Tetragonal BaSrSn from first principles

This crystal was built from BaCaSn (P4/nmm) by replacing Ca by Sr.

How was it computed?
r2SCAN: meta-GGA DFT (VASP), gave the structure
HSE06: hybrid DFT (VASP), at the r2SCAN geometry
PBEsol: plane-wave DFT (Quantum ESPRESSO), relaxed for itself

Computing times, on virtual CPUs of a shared Intel Xeon server
Method | k-points | One run
r2SCAN (VASP) | 7×7×5 | not given
r2SCAN (GPAW) | 7×7×5 | 3.5 min on 6 CPUs
PBEsol (Quantum ESPRESSO) | 7×7×5 | not given
MS0 (VASP) | 7×7×5 | not given
HSE06 (VASP) | 6×6×6 | not given
HSE12 (VASP) | 3×3×2 | not given
One run is the wall time to compute the 6-atom cell from scratch, at fixed geometry with those k-points, plus any analysis of its bands, orbitals and charges, which differs between methods. HSE06 (VASP) takes its exact exchange from every second k-point along each axis. Semilocal runs correct the energies, forces and stresses of HSE12 (VASP) for a coarse k-mesh, and a single run's time leaves them out.

Where are the atoms?
The crystal is tetragonal (P4/nmm). Its primitive cell in JSON:
{"lattice_angstrom": [[5.443, 0.0, 0.0], [0.0, 5.443, 0.0], [0.0, 0.0, 8.6508]], "species": ["Sr", "Sr", "Sn", "Sn", "Ba", "Ba"], "fractional": [[0.0, 0.0, 0.0], [0.5, 0.5, 0.0], [0.5, 0.0, 0.7653], [0.0, 0.5, 0.2347], [0.5, 0.0, 0.3652], [0.0, 0.5, 0.6348]]}

What does the calculation predict?
Property | Method and value
Band gap (eV) | r2SCAN gives 0.30, HSE06 gives 0.52, PBEsol gives 0.00
Formation energy (eV/atom) | r2SCAN gives −0.747, PBEsol gives −0.630
Volume per atom (Å³) | r2SCAN gives 42.71, PBEsol gives 40.61
Bulk modulus (GPa) | PBEsol gives 24
Harmonic-mean electron mass (m_e) | r2SCAN gives 0.118
Harmonic-mean hole mass (m_e) | r2SCAN gives 0.20

In r2SCAN the gap is direct; the valence edge is mainly Sn p; the conduction edge is mainly Ba d. Local-orbital PBEsol in the program SIESTA disagrees on the harmonic-mean electron mass, giving 0.642 m_e. mBJ in the program VASP has no result, as it failed a test of convergence.

What is known of its stability?
At 0 K, PBEsol finds no imaginary vibration at the zone centre.